Relaxed structures: Pd6GeSi2

In Pd6GeSi2 at 9 GPa, every Pd atom was replaced by Ni or Pt. Each began in the structure of Pd6GeSi2, and the atoms and the lattice relaxed at 9 GPa within its symmetry.

Ni6GeSi2 (P-6), at 9 GPa, relaxed in PBEsol (VASP):
{"group": "P-6", "cell": {"a": 6.372, "c": 2.698}, "sites": [["Ge", "1e", "2/3", "1/3", 0], ["Ni", "3j", 0.0021, 0.2873, 0], ["Ni", "3k", 0.0092, 0.6316, 0.5], ["Si", "1b", 0, 0, 0.5], ["Si", "1c", "1/3", "2/3", 0]]}

Pt6GeSi2 (P-6), at 9 GPa, relaxed in PBEsol (VASP):
{"group": "P-6", "cell": {"a": 6.491, "c": 3.481}, "sites": [["Ge", "1e", "2/3", "1/3", 0], ["Pt", "3j", 0.001, 0.2693, 0], ["Pt", "3k", 0.0153, 0.6208, 0.5], ["Si", "1b", 0, 0, 0.5], ["Si", "1c", "1/3", "2/3", 0]]}
